Monoclinic LaIn3Bi2 from first principles

The starting structure is a calculated one from the Alexandria database (agm005893985).

Method
Structure relaxed by r2SCAN in our DFT code. Also run on that structure: the hybrid HSE06 (our DFT code). Relaxed separately: PBEsol (our DFT code) and the machine-learned potential PET-OMat-S.

Computing times, on virtual CPUs of a shared AMD EPYC server
Method | k-points | One run
r2SCAN (our DFT code) | 6×6×4 | 97 s on 2 CPUs
r2SCAN (VASP) | 6×6×4 | not given
PBEsol (our DFT code) | 6×6×4 | 1.7 min on 1 CPU
r2SCAN+SOC (our DFT code) | 6×6×4 | 3.3 min on 6 CPUs
HSE06 (our DFT code) | 6×6×4 | 3 min on 12 CPUs
PET-OMat-S | n/a | under 1 s on 1 CPU
One run is the wall time to compute the 12-atom cell from scratch, at fixed geometry with those k-points, plus any analysis of its bands, orbitals and charges, which differs between methods.

HSE06 tends to make a metal's bands too wide and its moments too large, so a GGA is often nearer to measurement. The density of states is a broadened average over interpolated bands, and can be 20% or more from the value at the Fermi level itself.

Properties
Property | Method and value
Formation energy (eV/atom) | r2SCAN gives −0.370, PBEsol gives −0.337, PET-OMat-S gives −0.313
Volume per atom (Å³) | r2SCAN gives 29.46, PBEsol gives 28.04, PET-OMat-S gives 29.86
Bulk modulus (GPa) | PET-OMat-S gives 41
Density of states within 0.4 eV of E_F (states/eV per atom) | r2SCAN gives 0.51, HSE06 gives 0.45, PBEsol gives 0.58
Highest phonon at Γ (cm⁻¹) | PBEsol gives 128, PET-OMat-S gives 125

It has no band gap in r2SCAN. It has none in HSE06 either.

Stability
At 0 K, PBEsol finds almost no stiffness against one strain.

Structure
The crystal is monoclinic (C2/c). Its primitive cell in extended XYZ format, in Å:
12
Lattice="3.4189 -5.5296 -0.0137 3.4189 5.5296 -0.0137 -0.314 0 9.3514" pbc="T T T"
In 3.183 1.191 7
In 3.34 -1.191 2.324
In 5.498 -1.651 5.651
In 1.026 1.651 3.673
In 0.869 -1.651 8.349
In 5.655 1.651 0.975
La 3.183 -3.887 7
La 3.34 3.887 2.324
Bi 4.623 -1.016 8.688
Bi 1.901 1.016 0.635
Bi 1.744 -1.016 5.311
Bi 4.78 1.016 4.013